Relaxed structures: VFePt2

One point defect at a time was put into VFePt2: V vacancy; V-on-Fe antisite. The perfect cell has 32 atoms. Its lattice was held, and the atoms relaxed.

A neutral V vacancy in VFePt2 (P4/mmm), 32-atom cell, spin-polarized, relaxed in r2SCAN (our DFT code) (doubtful):
{"group": "I4/mmm", "cell": {"a": 10.881, "c": 7.637}, "sites": [["Fe", "8i", 0, 0.2463, 0], ["Fe", "8j", 0, 0.2503, 0.5], ["Pt", "16k", 0.125, 0.375, 0.25], ["Pt", "16m", 0.1245, 0.1245, 0.2493], ["V", "2b", 0, 0, 0.5], ["V", "4c", 0, 0.5, 0], ["V", "8h", 0.2484, 0.2484, 0.5]]}

A neutral V vacancy in VFePt2 (P4/mmm), 32-atom cell, spin-polarized, relaxed in PBEsol (VASP) (doubtful):
{"group": "I4/mmm", "cell": {"a": 10.691, "c": 7.571}, "sites": [["Fe", "8i", 0, 0.2492, 0], ["Fe", "8j", 0, 0.2508, 0.5], ["Pt", "16k", 0.1249, 0.3751, 0.25], ["Pt", "16m", 0.1247, 0.1247, 0.25], ["V", "2b", 0, 0, 0.5], ["V", "4c", 0, 0.5, 0], ["V", "8h", 0.2478, 0.2478, 0.5]]}

A neutral V vacancy in VFePt2 (P4/mmm), 32-atom cell, spin-polarized, relaxed in LDA (our DFT code) (doubtful):
{"group": "I4/mmm", "cell": {"a": 10.576, "c": 7.505}, "sites": [["Fe", "8i", 0, 0.2507, 0], ["Fe", "8j", 0, 0.2509, 0.5], ["Pt", "16k", 0.1249, 0.3751, 0.25], ["Pt", "16m", 0.1247, 0.1247, 0.2496], ["V", "2b", 0, 0, 0.5], ["V", "4c", 0, 0.5, 0], ["V", "8h", 0.2471, 0.2471, 0.5]]}

A neutral V-on-Fe antisite in VFePt2 (P4/mmm), 32-atom cell, spin-polarized, relaxed in r2SCAN (our DFT code) (doubtful):
{"group": "I4/mmm", "cell": {"a": 10.881, "c": 7.637}, "sites": [["Fe", "2b", 0, 0, 0.5], ["Fe", "4c", 0, 0.5, 0], ["Fe", "8h", 0.2487, 0.2487, 0], ["Pt", "16k", 0.1249, 0.3751, 0.25], ["Pt", "16m", 0.1258, 0.1258, 0.253], ["V", "2a", 0, 0, 0], ["V", "8i", 0, 0.2499, 0], ["V", "8j", 0, 0.251, 0.5]]}

A neutral V-on-Fe antisite in VFePt2 (P4/mmm), 32-atom cell, spin-polarized, relaxed in PBEsol (VASP) (doubtful):
{"group": "I4/mmm", "cell": {"a": 10.691, "c": 7.571}, "sites": [["Fe", "2b", 0, 0, 0.5], ["Fe", "4c", 0, 0.5, 0], ["Fe", "8h", 0.2484, 0.2484, 0], ["Pt", "16k", 0.1249, 0.3751, 0.25], ["Pt", "16m", 0.1257, 0.1257, 0.2526], ["V", "2a", 0, 0, 0], ["V", "8i", 0, 0.2499, 0], ["V", "8j", 0, 0.2506, 0.5]]}

A neutral V-on-Fe antisite in VFePt2 (P4/mmm), 32-atom cell, spin-polarized, relaxed in LDA (our DFT code) (doubtful):
{"group": "I4/mmm", "cell": {"a": 10.576, "c": 7.505}, "sites": [["Fe", "2b", 0, 0, 0.5], ["Fe", "4c", 0, 0.5, 0], ["Fe", "8h", 0.2482, 0.2482, 0], ["Pt", "16k", 0.125, 0.375, 0.25], ["Pt", "16m", 0.1257, 0.1257, 0.2522], ["V", "2a", 0, 0, 0], ["V", "8i", 0, 0.2507, 0], ["V", "8j", 0, 0.2505, 0.5]]}
